Relaxed structures: PbFBr

Films of PbFBr with (100) faces were cut to different thicknesses. Each has the bulk's composition, and bare surfaces. The in-plane lattice was held at the bulk's, and all atoms relaxed.

The (100) surface of PbFBr (P4/nmm), 4.1 Å film, relaxed in PBEsol (GPAW):
6
Lattice="4.1411 0 0 0 7.5514 0 0 0 15.0705" pbc="T T F"
Br 0 2.7 6.111
F 2.071 7.276 6.619
Pb 0 5.933 7.171
Pb 2.071 1.618 7.899
F 0 0.276 8.451
Br 2.071 4.852 8.96

The (100) surface of PbFBr (P4/nmm), 6.2 Å film, relaxed in PBEsol (GPAW):
9
Lattice="4.1411 0 0 0 7.5514 0 0 0 17.141" pbc="T T F"
F 2.071 7.296 6.446
Br 0 2.696 6.535
Pb 0 6.195 6.626
Pb 2.071 1.822 8.571
Br 2.071 4.893 8.571
F 0 7.417 8.571
Pb 0 6.195 10.515
Br 0 2.696 10.606
F 2.071 7.296 10.695

The (100) surface of PbFBr (P4/nmm), 8.3 Å film, relaxed in PBEsol (GPAW):
12
Lattice="4.1411 0 0 0 7.5514 0 0 0 19.2116" pbc="T T F"
Br 0 2.59 6.304
F 2.071 7.259 6.527
Pb 0 5.941 6.826
Pb 2.071 1.472 8.116
F 0 7.506 8.454
Br 2.071 4.84 8.66
Br 0 2.711 10.552
F 2.071 0.045 10.758
Pb 0 6.08 11.096
Pb 2.071 1.61 12.385
F 0 0.293 12.685
Br 2.071 4.962 12.907

The (100) surface of PbFBr (P4/nmm), 10.4 Å film, relaxed in PBEsol (GPAW):
15
Lattice="4.1411 0 0 0 7.5514 0 0 0 21.2821" pbc="T T F"
Br 0 2.648 6.401
F 2.071 7.337 6.558
Pb 0 6.106 6.709
Pb 2.071 1.675 8.322
F 0 7.51 8.49
Br 2.071 4.86 8.571
Br 0 2.569 10.641
Pb 0 6.335 10.641
F 2.071 7.536 10.641
Br 2.071 4.86 12.711
F 0 7.51 12.792
Pb 2.071 1.675 12.96
Pb 0 6.106 14.573
F 2.071 7.337 14.724
Br 0 2.648 14.881
